Relaxed structures: SrPt2Ge

Films of SrPt2Ge were cut with (10-10) or (11-20) faces. Each has the bulk's composition, and bare surfaces. Indices refer to the conventional cell of the ordered crystal (P63/mmc). The in-plane lattice was held at the bulk's, and all atoms relaxed.

SrPt2Ge (P63/mmc), relaxed in PBEsol:
{"group": "P6_3/mmc", "cell": {"a": 4.336, "c": 10.516}, "sites": [["Ge", "2a", 0, 0, 0], ["Pt", "4f", "1/3", "2/3", 0.5515], ["Sr", "2c", "1/3", "2/3", 0.25]]}

SrPt2Ge (P63/mmc), relaxed in r2SCAN+D3(BJ)-ATM:
{"group": "P6_3/mmc", "cell": {"a": 4.344, "c": 10.575}, "sites": [["Ge", "2a", 0, 0, 0], ["Pt", "4f", "1/3", "2/3", 0.5512], ["Sr", "2c", "1/3", "2/3", 0.25]]}

The (10-10) surface of SrPt2Ge (P63/mmc), 11.3 Å film, relaxed in r2SCAN:
24
Lattice="4.3551 0 0 0 10.6657 0 0 0 23.013" pbc="T T F"
Pt 0 5.716 6.569
Pt 0 10.283 6.569
Sr 0 2.666 6.729
Ge 2.178 5.393 7.715
Ge 2.178 10.605 7.715
Sr 0 7.999 8.806
Pt 0 0.624 9.057
Pt 0 4.709 9.057
Pt 2.178 5.823 10.219
Pt 2.178 10.175 10.219
Sr 2.178 2.666 10.385
Ge 0 0 11.506
Ge 0 5.333 11.506
Sr 2.178 7.999 12.628
Pt 2.178 0.491 12.794
Pt 2.178 4.842 12.794
Pt 0 5.956 13.955
Pt 0 10.042 13.955
Sr 0 2.666 14.207
Ge 2.178 0.061 15.298
Ge 2.178 5.272 15.298
Sr 0 7.999 16.284
Pt 0 0.383 16.444
Pt 0 4.95 16.444

The (10-10) surface of SrPt2Ge (P63/mmc), 11.3 Å film, relaxed in PBEsol:
24
Lattice="4.3358 0 0 0 10.5157 0 0 0 23.013" pbc="T T F"
Pt 0 5.664 6.598
Pt 0 10.109 6.598
Sr 0 2.629 6.735
Ge 2.168 5.339 7.729
Ge 2.168 10.434 7.729
Sr 0 7.887 8.849
Pt 0 0.636 9.065
Pt 0 4.622 9.065
Pt 2.168 5.753 10.226
Pt 2.168 10.02 10.226
Sr 2.168 2.629 10.378
Ge 0 0 11.506
Ge 0 5.258 11.506
Sr 2.168 7.887 12.635
Pt 2.168 0.495 12.787
Pt 2.168 4.762 12.787
Pt 0 5.893 13.947
Pt 0 9.88 13.947
Sr 0 2.629 14.164
Ge 2.168 0.082 15.284
Ge 2.168 5.176 15.284
Sr 0 7.887 16.278
Pt 0 0.406 16.415
Pt 0 4.851 16.415

The (11-20) surface of SrPt2Ge (P63/mmc), 10.8 Å film, relaxed in r2SCAN:
40
Lattice="10.6657 0 0 0 7.5432 0 0 0 21.6715" pbc="T T F"
Sr 7.999 1.109 6.445
Sr 2.666 6.435 6.445
Pt 0.394 1.295 6.547
Pt 4.939 1.295 6.547
Pt 5.727 6.248 6.547
Pt 10.272 6.248 6.547
Ge 0 3.772 6.631
Ge 5.333 3.772 6.631
Sr 2.666 2.531 8.556
Sr 7.999 5.012 8.556
Ge 0 0 8.669
Ge 5.333 0 8.669
Pt 5.937 2.526 8.756
Pt 10.062 2.526 8.756
Pt 0.604 5.017 8.756
Pt 4.729 5.017 8.756
Pt 0.63 1.235 10.836
Pt 4.703 1.235 10.836
Sr 7.999 1.283 10.836
Ge 0 3.772 10.836
Ge 5.333 3.772 10.836
Sr 2.666 6.26 10.836
Pt 5.963 6.308 10.836
Pt 10.036 6.308 10.836
Pt 5.937 2.526 12.916
Pt 10.062 2.526 12.916
Pt 0.604 5.017 12.916
Pt 4.729 5.017 12.916
Ge 0 0 13.003
Ge 5.333 0 13.003
Sr 2.666 2.531 13.116
Sr 7.999 5.012 13.116
Ge 0 3.772 15.04
Ge 5.333 3.772 15.04
Pt 0.394 1.295 15.124
Pt 4.939 1.295 15.124
Pt 5.727 6.248 15.124
Pt 10.272 6.248 15.124
Sr 7.999 1.109 15.226
Sr 2.666 6.435 15.226

The (11-20) surface of SrPt2Ge (P63/mmc), 10.8 Å film, relaxed in PBEsol:
40
Lattice="10.5157 0 0 0 7.5098 0 0 0 21.6715" pbc="T T F"
Sr 7.887 1.09 6.47
Sr 2.629 6.42 6.47
Pt 0.391 1.288 6.562
Pt 4.867 1.288 6.562
Ge 0 3.755 6.638
Ge 5.258 3.755 6.638
Pt 5.649 6.222 6.562
Pt 10.125 6.222 6.562
Sr 2.629 2.511 8.563
Sr 7.887 4.998 8.563
Ge 0 0 8.689
Ge 5.258 0 8.689
Pt 5.87 2.516 8.762
Pt 9.903 2.516 8.762
Pt 0.612 4.994 8.762
Pt 4.645 4.994 8.762
Pt 0.644 1.234 10.836
Pt 4.614 1.234 10.836
Sr 7.887 1.279 10.836
Ge 0 3.755 10.836
Ge 5.258 3.755 10.836
Sr 2.629 6.231 10.836
Pt 5.902 6.276 10.836
Pt 9.871 6.276 10.836
Pt 5.87 2.516 12.909
Pt 9.903 2.516 12.909
Pt 0.612 4.994 12.909
Pt 4.645 4.994 12.909
Ge 0 0 12.982
Ge 5.258 0 12.982
Sr 2.629 2.511 13.108
Sr 7.887 4.998 13.108
Ge 0 3.755 15.034
Ge 5.258 3.755 15.034
Pt 0.391 1.288 15.109
Pt 4.867 1.288 15.109
Pt 5.649 6.222 15.109
Pt 10.125 6.222 15.109
Sr 7.887 1.09 15.202
Sr 2.629 6.42 15.202

The (11-20) surface of SrPt2Ge (P63/mmc), 10.8 Å film, relaxed in r2SCAN+D3(BJ)-ATM:
40
Lattice="10.5751 0 0 0 7.5232 0 0 0 21.6715" pbc="T T F"
Sr 7.931 1.12 6.445
Sr 2.644 6.403 6.445
Pt 0.403 1.292 6.55
Pt 4.885 1.292 6.55
Ge 0 3.762 6.634
Ge 5.288 3.762 6.634
Pt 5.691 6.231 6.55
Pt 10.172 6.231 6.55
Sr 2.644 2.517 8.564
Sr 7.931 5.007 8.564
Ge 0 0 8.673
Ge 5.288 0 8.673
Pt 5.895 2.519 8.758
Pt 9.967 2.519 8.758
Pt 0.608 5.004 8.758
Pt 4.68 5.004 8.758
Pt 0.637 1.232 10.836
Pt 4.651 1.232 10.836
Sr 7.931 1.279 10.836
Ge 0 3.762 10.836
Ge 5.288 3.762 10.836
Sr 2.644 6.244 10.836
Pt 5.924 6.291 10.836
Pt 9.938 6.291 10.836
Pt 5.895 2.519 12.914
Pt 9.967 2.519 12.914
Pt 0.608 5.004 12.914
Pt 4.68 5.004 12.914
Ge 0 0 12.999
Ge 5.288 0 12.999
Sr 2.644 2.517 13.107
Sr 7.931 5.007 13.107
Ge 0 3.762 15.037
Ge 5.288 3.762 15.037
Pt 0.403 1.292 15.121
Pt 4.885 1.292 15.121
Pt 5.691 6.231 15.121
Pt 10.172 6.231 15.121
Sr 7.931 1.12 15.226
Sr 2.644 6.403 15.226
